Relaxed structures: Ga2TeSe

One point defect at a time was put into a sheet of Ga2TeSe: Ga vacancy (next to 1 Ga and 3 Se); Ga vacancy (next to 1 Ga and 3 Te); Te-on-Ga antisite (next to 1 Ga and 3 Te). The perfect cell has 36 atoms. Its lattice was held, and the atoms relaxed.

A sheet of Ga2TeSe, relaxed in PBEsol (GPAW):
36
Lattice="11.7223 0 0 -5.8611 10.1518 0 0 0 17.8905" pbc="T T F"
Se 0 0 6.5
Se 3.907 0 6.5
Se 7.815 0 6.5
Se -1.954 3.384 6.5
Se 1.954 3.384 6.5
Se 5.861 3.384 6.5
Se -3.907 6.768 6.5
Se 0 6.768 6.5
Se 3.907 6.768 6.5
Ga 0 2.256 7.61
Ga 3.907 2.256 7.61
Ga 7.815 2.256 7.61
Ga -1.954 5.64 7.61
Ga 1.954 5.64 7.61
Ga 5.861 5.64 7.61
Ga -3.907 9.024 7.61
Ga 0 9.024 7.61
Ga 3.907 9.024 7.61
Ga 0 2.256 10.048
Ga 3.907 2.256 10.048
Ga 7.815 2.256 10.048
Ga -1.954 5.64 10.048
Ga 1.954 5.64 10.048
Ga 5.861 5.64 10.048
Ga -3.907 9.024 10.048
Ga 0 9.024 10.048
Ga 3.907 9.024 10.048
Te 0 0 11.39
Te 3.907 0 11.39
Te 7.815 0 11.39
Te -1.954 3.384 11.39
Te 1.954 3.384 11.39
Te 5.861 3.384 11.39
Te -3.907 6.768 11.39
Te 0 6.768 11.39
Te 3.907 6.768 11.39

A neutral Ga vacancy (next to 1 Ga and 3 Se) in a sheet of Ga2TeSe, 36-atom cell, relaxed in PBEsol (GPAW):
35
Lattice="11.7223 0 0 -5.8611 10.1518 0 0 0 17.8905" pbc="T T F"
Se 5.861 3.476 6.439
Se 0 6.834 6.491
Se -3.951 6.892 6.548
Se 3.951 6.892 6.548
Se 3.887 0.004 6.57
Se 7.835 0.004 6.57
Se -1.875 3.416 6.724
Se 1.875 3.416 6.724
Se 0 0.291 7.079
Ga 3.963 2.302 7.592
Ga 7.759 2.302 7.592
Ga 5.861 5.694 7.638
Ga -1.979 5.754 7.614
Ga 1.98 5.754 7.614
Ga 0 9.047 7.659
Ga -3.875 9.07 7.823
Ga 3.875 9.07 7.823
Ga 0 2.519 8.317
Ga 4.031 2.173 10.021
Ga 7.691 2.173 10.021
Ga -1.96 5.584 10.038
Ga 1.96 5.584 10.038
Ga 5.861 5.636 10.09
Ga 0 8.939 10.111
Ga -3.911 8.98 10.254
Ga 3.911 8.98 10.254
Te -1.643 3.039 10.717
Te 1.643 3.039 10.717
Te 0 6.662 11.446
Te 5.861 3.397 11.483
Te 3.877 6.637 11.514
Te 7.845 6.637 11.514
Te -1.9 10.142 11.504
Te 1.9 10.142 11.504
Te 5.861 10.145 11.527

A neutral Ga vacancy (next to 1 Ga and 3 Te) in a sheet of Ga2TeSe, 36-atom cell, relaxed in PBEsol (GPAW):
35
Lattice="11.7223 0 0 -5.8611 10.1518 0 0 0 17.8905" pbc="T T F"
Se 5.861 3.39 6.488
Se 0 6.787 6.473
Se 3.913 6.765 6.488
Se 7.81 6.765 6.488
Se -1.937 10.142 6.473
Se 1.937 10.142 6.473
Se 2.014 3.419 6.575
Se 9.708 3.419 6.575
Se 5.861 10.082 6.575
Ga 0 2.256 7.137
Ga 5.861 5.64 7.634
Ga 0 9.024 7.612
Ga 3.991 2.194 7.676
Ga 7.731 2.194 7.676
Ga -1.942 5.743 7.676
Ga 1.942 5.743 7.676
Ga -3.812 8.982 7.676
Ga 3.812 8.982 7.676
Ga 3.865 2.273 10.108
Ga 7.857 2.273 10.108
Ga -1.948 5.594 10.108
Ga 1.948 5.594 10.108
Ga 5.861 5.64 10.076
Ga 0 9.024 10.056
Ga -3.944 9.052 10.108
Ga 3.944 9.052 10.108
Te 0 0.243 11.184
Te -1.743 3.262 11.184
Te 1.743 3.262 11.184
Te 5.861 3.391 11.422
Te 0 6.779 11.414
Te 3.914 6.764 11.422
Te 7.809 6.764 11.422
Te -1.944 10.146 11.414
Te 1.944 10.146 11.414

A neutral Te-on-Ga antisite (next to 1 Ga and 3 Te) in a sheet of Ga2TeSe, 36-atom cell, relaxed in PBEsol (GPAW):
36
Lattice="11.7223 0 0 -5.8611 10.1518 0 0 0 17.8905" pbc="T T F"
Se 9.644 3.513 6.279
Se 2.023 3.501 6.355
Se 0.003 6.879 6.406
Se 0.02 0.028 6.458
Se 5.84 3.42 6.503
Se 3.845 0.024 6.612
Se 7.876 0.016 6.595
Se -3.955 6.884 6.578
Se 3.936 6.86 6.553
Ga -0.049 2.45 7.214
Ga -1.939 5.721 7.485
Ga 1.933 5.726 7.534
Ga 3.879 2.317 7.63
Ga 7.826 2.315 7.581
Ga -0.002 9.072 7.641
Ga 5.845 5.662 7.657
Ga 3.999 9.099 7.748
Ga -3.981 9.106 7.79
Te -0.2 1.63 9.677
Ga -1.849 5.628 9.908
Ga 7.82 2.283 10.019
Ga 1.895 5.62 9.957
Ga 3.845 2.311 10.073
Ga 5.844 5.624 10.094
Ga -0.007 9.072 10.07
Ga 4.071 9.057 10.229
Ga -4.03 8.99 10.285
Te -1.784 3.325 11.215
Te 3.882 0.041 11.402
Te 7.847 0.037 11.373
Te 1.888 3.443 11.355
Te 5.871 3.356 11.4
Te -3.796 6.574 11.386
Te 3.817 6.647 11.399
Te -0.001 6.793 11.356
Te 5.872 9.557 12.073
